Relaxed structures: Pb3Zr2TiO9

A uniaxial stress strained Pb3Zr2TiO9 along [001]. Positive strain is tensile. Indices refer to the conventional cell of the ordered crystal (Cm). The atoms and the rest of the lattice relaxed, so that the only stress is the imposed one.

Pb3Zr2TiO9 (Cm), relaxed in PBE (Quantum ESPRESSO):
{"group": "Cm", "cell": {"a": 10.265, "b": 5.826, "c": 7.171, "beta": 90.78}, "sites": [["O", "2a", 0.1531, 0, 0.6974], ["O", "2a", 0.31, 0.5, 0.3743], ["O", "2a", 0.475, 0, 0.0179], ["O", "4b", 0.0555, 0.2589, 0.3441], ["O", "4b", 0.2312, 0.2371, 0.0142], ["O", "4b", 0.3936, 0.2506, 0.6955], ["Pb", "2a", 0.0343, 0, 0.9917], ["Pb", "2a", 0.1984, 0.5, 0.6819], ["Pb", "2a", 0.3577, 0, 0.3123], ["Ti", "2a", 0.3375, 0, 0.8394], ["Zr", "2a", 0.1667, 0.5, 0.1782], ["Zr", "2a", 0.4997, 0.5, 0.5132]]}

Pb3Zr2TiO9 (Cm), +0.75% uniaxial strain along [001], relaxed in PBE (Quantum ESPRESSO):
{"group": "Cm", "cell": {"a": 10.226, "b": 5.822, "c": 7.225, "beta": 91.2}, "sites": [["O", "2a", 0.1534, 0, 0.6996], ["O", "2a", 0.3095, 0.5, 0.3766], ["O", "2a", 0.4753, 0, 0.0194], ["O", "4b", 0.0562, 0.2587, 0.3456], ["O", "4b", 0.2319, 0.2372, 0.0163], ["O", "4b", 0.3943, 0.2509, 0.6977], ["Pb", "2a", 0.0334, 0, 0.9883], ["Pb", "2a", 0.198, 0.5, 0.6787], ["Pb", "2a", 0.3559, 0, 0.3062], ["Ti", "2a", 0.3372, 0, 0.8377], ["Zr", "2a", 0.166, 0.5, 0.1771], ["Zr", "2a", 0.4997, 0.5, 0.5113]]}

Pb3Zr2TiO9 (Cm), +1.5% uniaxial strain along [001], relaxed in PBE (Quantum ESPRESSO):
{"group": "Cm", "cell": {"a": 10.189, "b": 5.82, "c": 7.279, "beta": 91.67}, "sites": [["O", "2a", 0.1535, 0, 0.7024], ["O", "2a", 0.3093, 0.5, 0.3785], ["O", "2a", 0.4756, 0, 0.0211], ["O", "4b", 0.0576, 0.2586, 0.348], ["O", "4b", 0.2327, 0.237, 0.0192], ["O", "4b", 0.3948, 0.251, 0.6999], ["Pb", "2a", 0.032, 0, 0.9845], ["Pb", "2a", 0.1971, 0.5, 0.6727], ["Pb", "2a", 0.3534, 0, 0.2999], ["Ti", "2a", 0.3367, 0, 0.8359], ["Zr", "2a", 0.1651, 0.5, 0.1755], ["Zr", "2a", 0.4999, 0.5, 0.5092]]}

Pb3Zr2TiO9 (Cm), +2.25% uniaxial strain along [001], relaxed in PBE (Quantum ESPRESSO):
{"group": "Cm", "cell": {"a": 10.163, "b": 5.817, "c": 7.333, "beta": 92.01}, "sites": [["O", "2a", 0.1535, 0, 0.7044], ["O", "2a", 0.3095, 0.5, 0.3796], ["O", "2a", 0.4757, 0, 0.0225], ["O", "4b", 0.0588, 0.2585, 0.3498], ["O", "4b", 0.2331, 0.2371, 0.0213], ["O", "4b", 0.3952, 0.251, 0.7017], ["Pb", "2a", 0.0309, 0, 0.9813], ["Pb", "2a", 0.1965, 0.5, 0.6687], ["Pb", "2a", 0.3517, 0, 0.2948], ["Ti", "2a", 0.3364, 0, 0.8347], ["Zr", "2a", 0.0001, 0, 0.5077], ["Zr", "2a", 0.1646, 0.5, 0.1748]]}

Pb3Zr2TiO9 (Cm), +2.25% uniaxial strain along [001], other dimensions held, relaxed in PBE (Quantum ESPRESSO):
{"group": "Cm", "cell": {"a": 10.265, "b": 5.826, "c": 7.332, "beta": 90.81}, "sites": [["O", "2a", 0.1515, 0, 0.6995], ["O", "2a", 0.3094, 0.5, 0.3768], ["O", "2a", 0.4745, 0, 0.0188], ["O", "4b", 0.0556, 0.2587, 0.3459], ["O", "4b", 0.2308, 0.2383, 0.017], ["O", "4b", 0.3936, 0.2505, 0.6988], ["Pb", "2a", 0.0352, 0, 0.9845], ["Pb", "2a", 0.1998, 0.5, 0.6807], ["Pb", "2a", 0.3569, 0, 0.3018], ["Ti", "2a", 0.3384, 0, 0.8384], ["Zr", "2a", 0.0001, 0, 0.5103], ["Zr", "2a", 0.167, 0.5, 0.1798]]}
